Relaxed structures: InGeS3

The amount of Te in a sheet of InGeS3 was varied, by putting it in place of one S atom in cells of 40 and 10 atoms. In each cell the atoms and the in-plane lattice relaxed.

A sheet of InGeS3, relaxed in HSE06 (our DFT code):
10
Lattice="-6.3118 0 0 3.1559 -5.4662 0 0 0 16.4565" pbc="T T F"
S -2.073 -3.591 6.549
S 1.083 -1.876 6.549
S -2.166 0 6.549
Ge 0 0 7.06
In 0 -3.644 8.228
In -3.156 -1.822 8.228
Ge 0 0 9.396
S 2.073 -3.591 9.908
S -1.083 -1.876 9.908
S -4.146 0 9.908

A sheet of InGeS3, relaxed in WC (GPAW):
10
Lattice="-6.2792 0 0 3.1396 -5.4379 0 0 0 16.4565" pbc="T T F"
S -2.051 -3.553 6.533
S 1.089 -1.885 6.533
S -2.177 0 6.533
Ge 0 0 7.055
In 0 -3.625 8.228
In -3.14 -1.813 8.228
Ge 0 0 9.402
S 2.051 -3.553 9.924
S -1.089 -1.885 9.924
S -4.102 0 9.924

A sheet of InGeS3, relaxed in r2SCAN+SOC (our DFT code):
10
Lattice="-6.3215 0 0 3.1607 -5.4746 0 0 0 16.4565" pbc="T T F"
S -2.077 -3.598 6.542
S 1.083 -1.876 6.542
S -2.167 0 6.542
Ge 0 0 7.06
In 0 -3.65 8.228
In -3.161 -1.825 8.228
Ge 0 0 9.397
S 2.077 -3.598 9.915
S -1.083 -1.876 9.915
S -4.155 0 9.915

A sheet of InGeS3, relaxed in TM (VASP):
10
Lattice="-6.2625 0 0 3.1312 -5.4235 0 0 0 16.4565" pbc="T T F"
S -2.051 -3.553 6.527
S 1.08 -1.87 6.527
S -2.16 0 6.527
Ge 0 0 7.061
In 0 -3.616 8.228
In -3.131 -1.808 8.228
Ge 0 0 9.395
S 2.051 -3.553 9.93
S -1.08 -1.87 9.93
S -4.103 0 9.93

A sheet of InGeS3, relaxed in HISS (our DFT code):
10
Lattice="-6.282 0 0 3.141 -5.4403 0 0 0 16.4565" pbc="T T F"
S -2.065 -3.577 6.57
S 1.076 -1.863 6.57
S -2.152 0 6.57
Ge 0 0 7.07
In 0 -3.627 8.228
In -3.141 -1.813 8.228
Ge 0 0 9.387
S 2.065 -3.577 9.887
S -1.076 -1.863 9.887
S -4.13 0 9.887

Te substituting for S in a sheet of InGeS3, 4.17% Te, relaxed in HSE06 (our DFT code):
40
Lattice="-12.71 0 0 6.355 -10.9723 0 0 0 16.4565" pbc="T T F"
Te -2.269 0 6.133
S -5.157 -9.058 6.553
S 1.02 -9.076 6.577
S -2.068 -7.373 6.589
S -8.457 -7.337 6.559
S -5.347 -5.485 6.574
S 1.008 -5.487 6.574
S -8.423 -3.599 6.589
S -2.102 -3.635 6.559
S -11.512 -1.914 6.553
S -5.335 -1.896 6.577
S -8.543 0 6.6
Ge -12.579 0 6.943
Ge -9.529 -5.464 7.079
Ge -3.174 -5.509 7.079
Ge -6.383 0 7.101
In 3.14 -9.119 8.226
In -6.348 -7.32 8.212
In 0.007 -3.653 8.212
In -3.215 -1.853 8.226
In -3.155 -9.139 8.281
In -0.017 -7.298 8.276
In -6.372 -3.675 8.276
In -9.51 -1.833 8.281
Ge -0.006 0 9.291
Ge -3.18 -5.489 9.414
Ge 3.175 -5.483 9.414
Ge -6.357 0 9.436
S 5.269 -9.106 9.84
S -1.086 -1.866 9.84
S -4.273 -7.359 9.929
S 2.087 -7.365 9.918
S -7.363 -5.506 9.924
S -1.008 -5.467 9.924
S -4.268 -3.608 9.918
S 2.082 -3.613 9.929
S -10.569 0 9.902
S -4.181 0 9.913
S -1.085 -9.093 9.956
S -7.44 -1.879 9.956

Te substituting for S in a sheet of InGeS3, 4.17% Te, relaxed in PBEsol (our DFT code):
40
Lattice="-12.6342 0 0 6.3171 -10.9064 0 0 0 16.4565" pbc="T T F"
Te -2.279 0 6.131
S -5.117 -8.988 6.537
S 4.23 -7.315 6.545
S -2.088 -3.592 6.545
S -11.434 -1.918 6.537
S 1.025 -9.007 6.564
S -2.045 -7.344 6.573
S 0.985 -5.458 6.557
S -5.332 -5.448 6.557
S -8.362 -3.563 6.573
S -5.292 -1.899 6.564
S -8.508 0 6.585
Ge -12.505 0 6.935
Ge -3.154 -5.475 7.071
Ge -9.471 -5.431 7.071
Ge -6.344 0 7.096
In 3.121 -9.065 8.236
In -6.311 -7.277 8.208
In 0.006 -3.63 8.208
In -3.196 -1.841 8.236
In -3.135 -9.083 8.28
In -0.015 -7.253 8.276
In -6.332 -3.654 8.276
In -9.452 -1.823 8.28
Ge -0.005 0 9.291
Ge -3.161 -5.456 9.415
Ge 3.156 -5.45 9.415
Ge -6.319 0 9.439
S 5.233 -9.037 9.859
S -4.259 -7.329 9.94
S 2.065 -7.333 9.936
S -7.303 -5.476 9.936
S -0.986 -5.43 9.936
S -4.252 -3.573 9.936
S 2.059 -3.577 9.94
S -1.084 -1.869 9.859
S -10.488 0 9.915
S -4.14 0 9.932
S -1.085 -9.023 9.97
S -7.402 -1.884 9.97

Te substituting for S in a sheet of InGeS3, 4.17% Te, relaxed in r2SCAN (our DFT code):
40
Lattice="-12.7324 0 0 6.3662 -10.9925 0 0 0 16.4565" pbc="T T F"
Te -2.268 0 6.12
S -5.168 -9.076 6.546
S -11.534 -1.916 6.546
S 1.018 -9.094 6.569
S -2.073 -7.384 6.582
S -8.473 -7.346 6.551
S -5.354 -5.495 6.568
S 1.013 -5.498 6.568
S -8.439 -3.608 6.582
S -2.107 -3.647 6.551
S -5.348 -1.898 6.569
S -8.556 0 6.592
Ge -12.6 0 6.943
Ge -9.546 -5.473 7.079
Ge -3.18 -5.519 7.079
Ge -6.396 0 7.099
In 3.146 -9.136 8.222
In -6.359 -7.332 8.214
In 0.007 -3.66 8.214
In -3.22 -1.857 8.222
In -3.161 -9.155 8.28
In -0.016 -7.311 8.277
In -6.382 -3.681 8.277
In -9.527 -1.837 8.28
Ge -0.005 0 9.292
Ge -3.186 -5.499 9.416
Ge 3.181 -5.493 9.416
Ge -6.367 0 9.435
S 5.279 -9.126 9.847
S -1.087 -1.866 9.847
S -4.279 -7.371 9.938
S 2.093 -7.377 9.925
S -7.379 -5.515 9.933
S -1.013 -5.477 9.933
S -4.273 -3.616 9.925
S 2.087 -3.622 9.938
S -10.59 0 9.909
S -4.191 0 9.918
S -1.085 -9.113 9.963
S -7.451 -1.88 9.963

Te substituting for S in a sheet of InGeS3, 4.17% Te, relaxed in HISS (our DFT code):
40
Lattice="-12.6494 0 0 6.3247 -10.9216 0 0 0 16.4565" pbc="T T F"
Te -2.253 0 6.15
S -5.133 -9.02 6.574
S 1.014 -9.038 6.599
S -8.418 -7.298 6.579
S -2.06 -7.336 6.611
S -5.318 -5.461 6.596
S 1.007 -5.461 6.596
S -8.385 -3.586 6.611
S -2.094 -3.623 6.579
S -11.458 -1.902 6.574
S -5.311 -1.884 6.599
S -8.498 0 6.622
Ge -12.518 0 6.952
Ge -3.159 -5.484 7.089
Ge -9.484 -5.438 7.089
Ge -6.353 0 7.111
In 3.125 -9.076 8.226
In -6.317 -7.286 8.211
In 0.007 -3.636 8.211
In -3.2 -1.845 8.226
In -3.14 -9.097 8.282
In -0.017 -7.264 8.276
In -6.342 -3.658 8.276
In -9.465 -1.825 8.282
Ge -0.007 0 9.281
Ge -3.165 -5.464 9.405
Ge 3.16 -5.458 9.405
Ge -6.326 0 9.427
S 5.245 -9.067 9.817
S -1.08 -1.855 9.817
S -1.078 -9.055 9.935
S -4.251 -7.322 9.909
S 2.079 -7.328 9.896
S -7.332 -5.48 9.903
S -1.007 -5.442 9.903
S -4.246 -3.594 9.896
S 2.073 -3.6 9.909
S -7.403 -1.867 9.935
S -10.523 0 9.882
S -4.165 0 9.891

Te substituting for S in a sheet of InGeS3, 16.7% Te, relaxed in HSE06 (our DFT code):
10
Lattice="-6.4944 0 0 3.2472 -5.5443 0 0 0 16.4565" pbc="T T F"
Te -2.297 0 6.241
S -2.093 -3.62 6.627
S -5.34 -1.925 6.627
Ge -6.378 0 7.021
In -0.03 -3.675 8.31
In -3.277 -1.869 8.31
Ge -0.012 0 9.367
S 2.139 -3.675 9.922
S -1.108 -1.869 9.922
S -4.334 0 9.937

Te substituting for S in a sheet of InGeS3, 16.7% Te, relaxed in PBEsol (our DFT code):
10
Lattice="-6.4522 0 0 3.2261 -5.5089 0 0 0 16.4565" pbc="T T F"
Te -2.304 0 6.234
S -2.072 -3.573 6.613
S -5.298 -1.935 6.613
Ge -6.333 0 7.005
In -0.028 -3.652 8.315
In -3.254 -1.857 8.315
Ge -0.013 0 9.36
S 2.118 -3.639 9.939
S -1.109 -1.87 9.939
S -4.29 0 9.949

Te substituting for S in a sheet of InGeS3, 16.7% Te, relaxed in r2SCAN (our DFT code):
10
Lattice="-6.5063 0 0 3.2532 -5.5567 0 0 0 16.4565" pbc="T T F"
Te -2.297 0 6.229
S -2.101 -3.63 6.621
S -5.354 -1.927 6.621
Ge -6.39 0 7.022
In -0.029 -3.684 8.309
In -3.282 -1.873 8.309
Ge -0.012 0 9.369
S 2.144 -3.686 9.929
S -1.109 -1.871 9.929
S -4.343 0 9.944

Te substituting for S in a sheet of InGeS3, 16.7% Te, relaxed in WC (GPAW):
10
Lattice="-6.4536 0 0 3.2268 -5.5123 0 0 0 16.4565" pbc="T T F"
Te -2.309 0 6.234
S -2.07 -3.571 6.611
S -5.296 -1.941 6.611
Ge -6.337 0 7.001
In -0.028 -3.654 8.316
In -3.255 -1.858 8.316
Ge -0.012 0 9.36
S 2.116 -3.637 9.941
S -1.111 -1.875 9.941
S -4.285 0 9.951

Te substituting for S in a sheet of InGeS3, 16.7% Te, relaxed in r2SCAN+SOC (our DFT code):
10
Lattice="-6.5066 0 0 3.2533 -5.5561 0 0 0 16.4565" pbc="T T F"
Te -2.298 0 6.228
S -2.1 -3.629 6.622
S -5.353 -1.927 6.622
Ge -6.39 0 7.021
In -0.029 -3.684 8.31
In -3.283 -1.873 8.31
Ge -0.012 0 9.369
S 2.144 -3.685 9.929
S -1.109 -1.871 9.929
S -4.344 0 9.944

Te substituting for S in a sheet of InGeS3, 16.7% Te, relaxed in HISS (our DFT code):
10
Lattice="-6.4626 0 0 3.2313 -5.5204 0 0 0 16.4565" pbc="T T F"
Te -2.281 0 6.258
S -2.083 -3.61 6.648
S -5.315 -1.911 6.648
Ge -6.347 0 7.033
In -0.03 -3.659 8.31
In -3.261 -1.861 8.31
Ge -0.012 0 9.359
S 2.13 -3.663 9.9
S -1.102 -1.858 9.9
S -4.317 0 9.917
